Relaxed structures: Ru2CoNi2Al5

Films of Ru2CoNi2Al5 with (110) faces were cut to different thicknesses. Each has the bulk's composition, and bare surfaces. The in-plane lattice was held at the bulk's, and all atoms relaxed.

Ru2CoNi2Al5 (P4mm), relaxed in PBEsol:
{"group": "P4mm", "cell": {"a": 2.943, "c": 14.177}, "sites": [["Al", "1a", 0, 0, 0.2002], ["Al", "1a", 0, 0, 0.4003], ["Al", "1a", 0, 0, 0.6027], ["Al", "1a", 0, 0, 0.8015], ["Al", "1a", 0, 0, 0.9956], ["Co", "1b", 0.5, 0.5, 0.8946], ["Ni", "1b", 0.5, 0.5, 0.3004], ["Ni", "1b", 0.5, 0.5, 0.704], ["Ru", "1b", 0.5, 0.5, 0.0989], ["Ru", "1b", 0.5, 0.5, 0.5019]]}

The (110) surface of Ru2CoNi2Al5 (P4mm), 4.2 Å film, relaxed in r2SCAN:
20
Lattice="14.1888 0 0 0 4.1696 0 0 0 15.0812" pbc="T T F"
Ru 7.067 0 6.473
Ru 12.804 0 6.477
Al 0.059 2.085 6.508
Al 2.811 2.085 6.484
Al 5.638 2.085 6.508
Al 8.507 2.085 6.512
Al 11.366 2.085 6.509
Co 1.476 0 6.609
Ni 4.188 0 6.611
Ni 9.933 0 6.605
Co 1.476 2.085 8.472
Ni 4.188 2.085 8.47
Ni 9.933 2.085 8.477
Al 0.059 0 8.573
Al 2.811 0 8.597
Al 5.638 0 8.573
Al 8.507 0 8.569
Al 11.366 0 8.572
Ru 7.067 2.085 8.608
Ru 12.804 2.085 8.605

The (110) surface of Ru2CoNi2Al5 (P4mm), 4.2 Å film, relaxed in PBEsol:
20
Lattice="14.1767 0 0 0 4.1627 0 0 0 15.0812" pbc="T T F"
Ru 7.063 0 6.492
Ru 12.798 0 6.503
Al 0.058 2.081 6.461
Al 2.804 2.081 6.453
Al 5.632 2.081 6.479
Al 8.5 2.081 6.483
Al 11.362 2.081 6.465
Co 1.462 0 6.633
Ni 4.182 0 6.631
Ni 9.934 0 6.628
Co 1.462 2.081 8.448
Ni 4.182 2.081 8.45
Ni 9.934 2.081 8.453
Al 0.058 0 8.621
Al 2.804 0 8.628
Al 5.632 0 8.602
Al 8.5 0 8.599
Al 11.362 0 8.616
Ru 7.063 2.081 8.589
Ru 12.798 2.081 8.578

The (110) surface of Ru2CoNi2Al5 (P4mm), 6.2 Å film, relaxed in r2SCAN:
30
Lattice="14.1888 0 0 0 4.1696 0 0 0 17.1625" pbc="T T F"
Ru 7.066 0 6.484
Ru 12.798 0 6.483
Al 0.083 2.085 6.51
Al 2.819 2.085 6.498
Al 5.615 2.085 6.466
Al 8.519 2.085 6.476
Al 11.347 2.085 6.471
Co 1.481 0 6.65
Ni 9.929 0 6.648
Ni 4.195 0 6.65
Al 0.036 0 8.581
Al 2.81 0 8.581
Al 5.667 0 8.581
Al 8.477 0 8.581
Al 11.387 0 8.581
Co 1.486 2.085 8.581
Ni 4.214 2.085 8.581
Ru 7.065 2.085 8.581
Ni 9.926 2.085 8.581
Ru 12.778 2.085 8.581
Co 1.481 0 10.513
Ni 4.195 0 10.512
Ni 9.929 0 10.514
Ru 7.066 0 10.679
Ru 12.798 0 10.679
Al 0.083 2.085 10.653
Al 2.819 2.085 10.664
Al 5.615 2.085 10.697
Al 8.519 2.085 10.686
Al 11.347 2.085 10.692

The (110) surface of Ru2CoNi2Al5 (P4mm), 6.2 Å film, relaxed in PBEsol:
30
Lattice="14.1767 0 0 0 4.1627 0 0 0 17.1625" pbc="T T F"
Ru 7.061 0 6.499
Ru 12.788 0 6.5
Al 0.081 2.081 6.499
Al 2.81 2.081 6.491
Al 5.615 2.081 6.457
Al 8.511 2.081 6.467
Al 11.342 2.081 6.461
Co 1.475 0 6.645
Ni 4.193 0 6.648
Ni 9.921 0 6.646
Al 0.046 0 8.581
Al 2.803 0 8.581
Al 5.654 0 8.581
Al 8.479 0 8.581
Al 11.369 0 8.581
Co 1.486 2.081 8.581
Ni 4.21 2.081 8.581
Ru 7.06 2.081 8.581
Ni 9.918 2.081 8.581
Ru 12.766 2.081 8.581
Co 1.475 0 10.518
Ni 4.193 0 10.514
Ni 9.921 0 10.517
Ru 7.061 0 10.663
Ru 12.788 0 10.662
Al 0.081 2.081 10.664
Al 2.81 2.081 10.671
Al 5.615 2.081 10.705
Al 8.511 2.081 10.695
Al 11.342 2.081 10.701

The (110) surface of Ru2CoNi2Al5 (P4mm), 8.3 Å film, relaxed in r2SCAN:
40
Lattice="14.1888 0 0 0 4.1696 0 0 0 19.2437" pbc="T T F"
Ru 7.066 0 6.445
Ru 12.8 0 6.454
Al 0.095 2.085 6.518
Al 2.824 2.085 6.532
Al 5.609 2.085 6.465
Al 8.52 2.085 6.466
Al 11.338 2.085 6.47
Ni 9.929 0 6.603
Co 1.497 0 6.677
Ni 4.175 0 6.654
Al 5.677 0 8.541
Al 8.487 0 8.536
Al 11.367 0 8.534
Al 0.028 0 8.57
Al 2.819 0 8.608
Co 1.477 2.085 8.637
Ni 4.223 2.085 8.641
Ru 7.078 2.085 8.586
Ni 9.924 2.085 8.649
Ru 12.767 2.085 8.592
Co 1.477 0 10.607
Ni 4.223 0 10.603
Ni 9.924 0 10.595
Al 2.819 2.085 10.636
Ru 7.078 0 10.658
Ru 12.767 0 10.652
Al 0.028 2.085 10.674
Al 5.677 2.085 10.702
Al 8.487 2.085 10.708
Al 11.367 2.085 10.71
Co 1.497 2.085 12.567
Ni 4.175 2.085 12.59
Ni 9.929 2.085 12.641
Al 0.095 0 12.726
Al 2.824 0 12.712
Al 5.609 0 12.779
Al 8.52 0 12.778
Al 11.338 0 12.773
Ru 7.066 2.085 12.798
Ru 12.8 2.085 12.789

The (110) surface of Ru2CoNi2Al5 (P4mm), 8.3 Å film, relaxed in PBEsol:
40
Lattice="14.1767 0 0 0 4.1627 0 0 0 19.2437" pbc="T T F"
Al 8.512 2.081 6.45
Ru 7.06 0 6.47
Ru 12.79 0 6.489
Al 0.095 2.081 6.5
Al 2.816 2.081 6.516
Al 5.607 2.081 6.453
Al 11.331 2.081 6.452
Ni 9.921 0 6.611
Co 1.491 0 6.678
Ni 4.174 0 6.654
Al 8.486 0 8.549
Al 0.042 0 8.586
Al 2.814 0 8.612
Al 5.662 0 8.555
Al 11.348 0 8.551
Co 1.48 2.081 8.63
Ni 4.218 2.081 8.631
Ru 7.072 2.081 8.586
Ni 9.915 2.081 8.637
Ru 12.756 2.081 8.592
Co 1.48 0 10.614
Ni 4.218 0 10.612
Ni 9.915 0 10.606
Al 2.814 2.081 10.631
Ru 7.072 0 10.658
Ru 12.756 0 10.652
Al 0.042 2.081 10.658
Al 5.662 2.081 10.689
Al 8.486 2.081 10.695
Al 11.348 2.081 10.693
Co 1.491 2.081 12.566
Ni 4.174 2.081 12.59
Ni 9.921 2.081 12.633
Al 0.095 0 12.743
Al 2.816 0 12.728
Al 5.607 0 12.791
Al 8.512 0 12.794
Al 11.331 0 12.792
Ru 7.06 2.081 12.774
Ru 12.79 2.081 12.755
